Relaxed structures: CdHg4Zn3Te8

In CdHg4Zn3Te8, one Hg atom in 12 (site 1 of 4) was replaced by Ga, Sb or Au. All runs used one cell of 48 atoms, in which the atoms and the lattice relaxed.

CdHg4Zn3Te8 (Cm), relaxed in r2SCAN:
{"group": "Cm", "cell": {"a": 7.824, "b": 4.517, "c": 29.8, "beta": 95.02}, "sites": [["Cd", "2a", 0.1885, 0.5, 0.0655], ["Hg", "2a", 0.3115, 0, 0.9347], ["Hg", "2a", 0.3139, 0.5, 0.442], ["Hg", "2a", 0.4347, 0.5, 0.804], ["Hg", "2a", 0.4371, 0, 0.3113], ["Te", "2a", 0.031, 0.5, 0.5929], ["Te", "2a", 0.0336, 0, 0.1007], ["Te", "2a", 0.1568, 0.5, 0.9706], ["Te", "2a", 0.1591, 0, 0.4775], ["Te", "2a", 0.28, 0, 0.8399], ["Te", "2a", 0.2824, 0.5, 0.3472], ["Te", "2a", 0.403, 0.5, 0.7088], ["Te", "2a", 0.4054, 0, 0.2161], ["Zn", "2a", 0.0608, 0.5, 0.6824], ["Zn", "2a", 0.0633, 0, 0.1899], ["Zn", "2a", 0.1888, 0, 0.5665]]}

CdHg4Zn3Te8 (Cm), relaxed in PBEsol:
{"group": "Cm", "cell": {"a": 7.757, "b": 4.479, "c": 29.54, "beta": 95.01}, "sites": [["Cd", "2a", 0.1885, 0.5, 0.0655], ["Hg", "2a", 0.3115, 0, 0.9348], ["Hg", "2a", 0.3139, 0.5, 0.442], ["Hg", "2a", 0.4347, 0.5, 0.8041], ["Hg", "2a", 0.4371, 0, 0.3113], ["Te", "2a", 0.031, 0.5, 0.5929], ["Te", "2a", 0.0335, 0, 0.1005], ["Te", "2a", 0.1568, 0.5, 0.9705], ["Te", "2a", 0.1591, 0, 0.4774], ["Te", "2a", 0.2801, 0, 0.84], ["Te", "2a", 0.2824, 0.5, 0.3472], ["Te", "2a", 0.403, 0.5, 0.7088], ["Te", "2a", 0.4054, 0, 0.216], ["Zn", "2a", 0.0609, 0.5, 0.6825], ["Zn", "2a", 0.0634, 0, 0.1899], ["Zn", "2a", 0.1889, 0, 0.5666]]}

Ga substituting for Hg (site 1 of 4) in CdHg4Zn3Te8 (Cm), 1 in 12, relaxed in r2SCAN:
48
Lattice="0.0059 -7.8316 0.0029 -6.7853 -3.9107 -0.0029 2.2447 -1.296 -29.6008" pbc="T T T"
Cd -4.522 -7.827 -27.653
Cd -2.295 -3.913 -27.651
Cd -0.013 -7.801 -27.648
Te -2.26 -9.133 -26.59
Te -4.561 -5.216 -26.591
Te -0.017 -5.188 -26.589
Zn -2.281 -9.12 -23.958
Zn -4.542 -5.203 -23.959
Zn -0.019 -5.211 -23.957
Te -4.542 -10.425 -23.213
Te -2.282 -6.51 -23.213
Te -0.024 -2.596 -23.083
Hg -4.537 -10.442 -20.399
Hg -2.265 -6.506 -20.399
Ga -0.008 -2.605 -20.348
Te -0.019 -7.934 -19.375
Te -4.623 -7.768 -19.39
Te -2.184 -3.842 -19.378
Hg 0.007 -7.852 -16.492
Hg -4.532 -7.821 -16.518
Hg -2.241 -3.905 -16.495
Te -2.27 -9.127 -15.5
Te -4.514 -5.214 -15.507
Te 0.005 -5.229 -15.504
Zn -2.262 -9.131 -12.84
Zn -4.521 -5.214 -12.846
Zn 0.001 -5.224 -12.843
Te -4.523 -10.436 -12.07
Te -2.263 -6.521 -12.07
Te -0.002 -2.608 -12.08
Zn -4.524 -10.436 -9.401
Zn -2.263 -6.521 -9.401
Zn -0.003 -2.607 -9.409
Te -4.526 -7.824 -8.638
Te -0.002 -7.828 -8.634
Te -2.267 -3.909 -8.637
Hg -4.514 -7.832 -5.799
Hg -0.002 -7.83 -5.794
Hg -2.265 -3.908 -5.797
Te -2.26 -9.133 -4.725
Te -4.529 -5.216 -4.744
Te -0.001 -5.216 -4.741
Hg -2.253 -9.137 -1.904
Hg -4.521 -5.215 -1.934
Hg 0.002 -5.223 -1.931
Te -4.527 -10.439 -0.855
Te -2.263 -6.517 -0.855
Te 0.007 -2.613 -0.857

Ga substituting for Hg (site 1 of 4) in CdHg4Zn3Te8 (Cm), 1 in 12, relaxed in PBEsol:
48
Lattice="0.0053 -7.7691 0.0027 -6.7309 -3.88 -0.0027 2.2274 -1.286 -29.279" pbc="T T T"
Cd -4.483 -7.767 -27.35
Cd -0.011 -7.739 -27.345
Cd -2.276 -3.884 -27.348
Te -2.239 -9.062 -26.307
Te -4.523 -5.177 -26.308
Te -0.015 -5.147 -26.305
Zn -2.258 -9.051 -23.69
Zn -4.505 -5.166 -23.691
Zn -0.015 -5.168 -23.688
Te -4.502 -10.344 -22.972
Te -2.26 -6.461 -22.972
Te -0.02 -2.577 -22.838
Hg -4.499 -10.355 -20.185
Hg -2.249 -6.459 -20.185
Ga -0.008 -2.584 -20.123
Te -0.015 -7.858 -19.166
Te -4.576 -7.713 -19.175
Te -2.176 -3.821 -19.168
Hg -4.511 -7.75 -16.331
Hg 0.003 -7.8 -16.317
Hg -2.217 -3.865 -16.32
Te -2.262 -9.049 -15.336
Te -4.473 -5.165 -15.342
Te 0 -5.196 -15.339
Zn -2.246 -9.058 -12.695
Zn -4.486 -5.171 -12.7
Zn -0.001 -5.182 -12.697
Te -0.003 -2.587 -11.952
Te -4.489 -10.352 -11.938
Te -2.246 -6.468 -11.938
Zn -4.489 -10.353 -9.287
Zn -2.246 -6.469 -9.287
Zn -0.004 -2.587 -9.298
Te -4.491 -7.762 -8.547
Te -0.003 -7.766 -8.543
Te -2.249 -3.878 -8.546
Hg -4.478 -7.769 -5.737
Hg -0.002 -7.769 -5.732
Hg -2.246 -3.877 -5.735
Te -2.242 -9.061 -4.674
Te -4.491 -5.175 -4.695
Te 0 -5.175 -4.692
Hg -2.236 -9.064 -1.879
Hg -4.484 -5.174 -1.91
Hg 0.002 -5.182 -1.907
Te 0.008 -2.593 -0.851
Te -4.491 -10.356 -0.848
Te -2.244 -6.465 -0.848

Sb substituting for Hg (site 1 of 4) in CdHg4Zn3Te8 (Cm), 1 in 12, relaxed in r2SCAN:
48
Lattice="0.0043 -7.8053 0.0771 -6.7617 -3.8989 -0.0771 1.746 -1.0081 -29.8442" pbc="T T T"
Cd -2.991 -11.281 -27.891
Cd -0.735 -7.375 -27.891
Cd 1.461 -3.444 -27.916
Te -3.051 -8.642 -26.935
Te 1.498 -8.654 -26.759
Te -0.77 -4.771 -26.836
Zn -3.164 -8.577 -24.318
Zn -0.89 -4.657 -24.193
Zn 1.34 -8.607 -24.116
Te -5.352 -9.883 -23.408
Te -0.96 -9.849 -23.432
Te -3.127 -6.03 -23.408
Hg -4.568 -10.186 -20.66
Hg -2.472 -6.557 -20.66
Sb 0.275 -2.759 -20.739
Te -2.227 -3.796 -19.665
Te -0.074 -7.881 -19.588
Te -4.486 -7.814 -19.071
Hg 0.089 -7.937 -16.752
Hg -2.096 -3.908 -16.829
Hg -4.442 -7.839 -16.099
Te -4.409 -5.119 -15.623
Te -2.118 -9.181 -15.479
Te -0.019 -5.329 -15.546
Zn -4.499 -5.166 -12.958
Zn -0.024 -5.227 -12.881
Zn -2.209 -9.129 -12.829
Te -4.515 -10.38 -12.108
Te -2.278 -6.505 -12.108
Te 0.019 -2.612 -12.113
Zn -4.558 -10.369 -9.441
Zn -2.31 -6.474 -9.441
Zn -0.038 -2.579 -9.443
Te -4.57 -7.765 -8.672
Te -2.317 -3.861 -8.695
Te -0.063 -7.769 -8.618
Hg -2.364 -3.84 -5.856
Hg -4.628 -7.732 -5.833
Hg -0.104 -7.739 -5.779
Te -4.639 -5.118 -4.802
Te -2.384 -9.028 -4.745
Te -0.135 -5.13 -4.725
Hg -4.688 -5.095 -1.984
Hg -2.443 -8.993 -1.938
Hg -0.18 -5.099 -1.906
Te -4.703 -10.287 -0.865
Te -2.452 -6.389 -0.865
Te -0.216 -2.476 -0.882

Sb substituting for Hg (site 1 of 4) in CdHg4Zn3Te8 (Cm), 1 in 12, relaxed in PBEsol:
48
Lattice="-0.003 -7.7403 0.0843 -6.7017 -3.8728 -0.0843 1.6747 -0.9669 -29.4672" pbc="T T T"
Cd -3.032 -11.158 -27.516
Cd -0.793 -7.279 -27.516
Cd 1.383 -3.379 -27.535
Te -3.088 -8.54 -26.577
Te -0.828 -4.699 -26.475
Te 1.418 -8.545 -26.39
Zn -3.247 -8.448 -23.983
Zn -0.965 -4.587 -23.851
Zn 1.252 -8.482 -23.767
Te -5.392 -9.753 -23.073
Te -1.043 -9.72 -23.122
Te -3.189 -5.938 -23.073
Sb 0.287 -2.747 -20.585
Hg -4.555 -10.114 -20.361
Hg -2.458 -6.482 -20.361
Te -2.206 -3.752 -19.461
Te -0.092 -7.825 -19.377
Te -4.467 -7.744 -18.843
Hg 0.073 -7.868 -16.565
Hg -2.086 -3.872 -16.649
Hg -4.407 -7.778 -15.944
Te -4.375 -5.075 -15.463
Te -0.03 -5.285 -15.378
Te -2.107 -9.106 -15.3
Zn -4.472 -5.123 -12.818
Zn -2.21 -9.047 -12.671
Zn -0.037 -5.177 -12.734
Te -4.494 -10.292 -11.971
Te -2.274 -6.446 -11.971
Te 0.007 -2.585 -11.976
Zn -4.541 -10.278 -9.325
Zn -2.31 -6.413 -9.325
Zn -0.055 -2.549 -9.327
Te -4.549 -7.696 -8.566
Te -2.314 -3.822 -8.59
Te -0.085 -7.696 -8.506
Hg -4.61 -7.661 -5.757
Hg -2.364 -3.799 -5.78
Hg -0.13 -7.665 -5.696
Te -2.387 -8.944 -4.673
Te -4.618 -5.07 -4.74
Te -0.156 -5.077 -4.655
Hg -2.442 -8.913 -1.892
Hg -4.665 -5.049 -1.948
Hg -0.197 -5.047 -1.863
Te -0.23 -2.448 -0.853
Te -4.682 -10.198 -0.839
Te -2.449 -6.33 -0.839

Au substituting for Hg (site 1 of 4) in CdHg4Zn3Te8 (Cm), 1 in 12, relaxed in r2SCAN:
48
Lattice="-0.0026 -7.7943 -0.0025 -6.7488 -3.8994 0.0025 2.2655 -1.308 -29.676" pbc="T T T"
Cd -4.483 -7.806 -27.689
Cd 0.017 -7.811 -27.693
Cd -2.226 -3.907 -27.69
Te -2.233 -9.105 -26.651
Te -4.475 -5.208 -26.652
Te 0.02 -5.213 -26.654
Zn -2.213 -9.117 -23.981
Zn -4.492 -5.22 -23.983
Zn 0.022 -5.192 -23.985
Te -4.478 -10.408 -23.217
Te -2.227 -6.509 -23.217
Te 0.026 -2.614 -23.202
Au 0.003 -2.601 -20.501
Hg -4.501 -10.397 -20.364
Hg -2.249 -6.495 -20.364
Te 0.004 -7.908 -19.42
Te -4.587 -7.746 -19.42
Te -2.149 -3.847 -19.417
Hg -4.475 -7.811 -16.634
Hg 0.002 -7.769 -16.637
Hg -2.27 -3.915 -16.635
Te -2.236 -9.104 -15.534
Te -4.507 -5.207 -15.529
Te 0.003 -5.185 -15.531
Zn -2.255 -9.093 -12.902
Zn -4.497 -5.197 -12.897
Zn -0.001 -5.199 -12.9
Te -4.5 -10.395 -12.097
Te -2.25 -6.497 -12.097
Te 0 -2.599 -12.099
Zn 0.002 -2.6 -9.451
Zn -4.499 -10.395 -9.449
Zn -2.249 -6.498 -9.449
Te -4.498 -7.798 -8.651
Te 0.001 -7.797 -8.654
Te -2.247 -3.9 -8.651
Hg -4.501 -7.796 -5.833
Hg 0.001 -7.795 -5.836
Hg -2.249 -3.9 -5.833
Te -2.248 -9.096 -4.746
Te -4.496 -5.2 -4.739
Te 0.002 -5.199 -4.742
Hg -2.25 -9.095 -1.935
Hg -4.498 -5.199 -1.925
Hg 0 -5.197 -1.928
Te -4.496 -10.395 -0.852
Te -2.248 -6.5 -0.852
Te 0.002 -2.6 -0.851

Au substituting for Hg (site 1 of 4) in CdHg4Zn3Te8 (Cm), 1 in 12, relaxed in PBEsol:
48
Lattice="-0.0021 -7.7316 -0.0014 -6.6947 -3.8677 0.0014 2.24 -1.2932 -29.3586" pbc="T T T"
Cd -4.459 -7.736 -27.394
Cd 0.006 -7.741 -27.396
Cd -2.22 -3.869 -27.395
Te -2.227 -9.025 -26.37
Te -4.451 -5.159 -26.371
Te 0.008 -5.164 -26.372
Zn -2.208 -9.036 -23.721
Zn -4.467 -5.17 -23.723
Zn 0.01 -5.144 -23.724
Te -4.453 -10.317 -22.971
Te -2.221 -6.45 -22.971
Te 0.013 -2.585 -22.953
Au 0.001 -2.578 -20.274
Hg -4.465 -10.312 -20.144
Hg -2.232 -6.443 -20.144
Te 0.002 -7.842 -19.219
Te -4.552 -7.682 -19.219
Te -2.135 -3.815 -19.218
Hg -4.442 -7.746 -16.457
Hg 0.002 -7.711 -16.458
Hg -2.248 -3.88 -16.457
Te -2.219 -9.029 -15.375
Te -4.47 -5.164 -15.372
Te 0.003 -5.145 -15.373
Zn -2.235 -9.02 -12.761
Zn -4.46 -5.155 -12.759
Zn 0 -5.158 -12.76
Te -4.463 -10.311 -11.971
Te -2.231 -6.445 -11.971
Te 0.001 -2.578 -11.974
Zn -4.462 -10.312 -9.343
Zn -2.23 -6.445 -9.343
Zn 0.002 -2.579 -9.345
Te -4.462 -7.735 -8.558
Te 0.001 -7.734 -8.56
Te -2.229 -3.868 -8.558
Hg -4.465 -7.733 -5.766
Hg 0 -7.732 -5.768
Hg -2.231 -3.868 -5.767
Te -2.231 -9.022 -4.693
Te -4.461 -5.157 -4.688
Te 0.001 -5.156 -4.69
Hg -2.234 -9.021 -1.908
Hg -4.464 -5.156 -1.901
Hg -0.002 -5.154 -1.903
Te -4.463 -10.31 -0.842
Te -2.232 -6.446 -0.842
Te 0 -2.577 -0.842
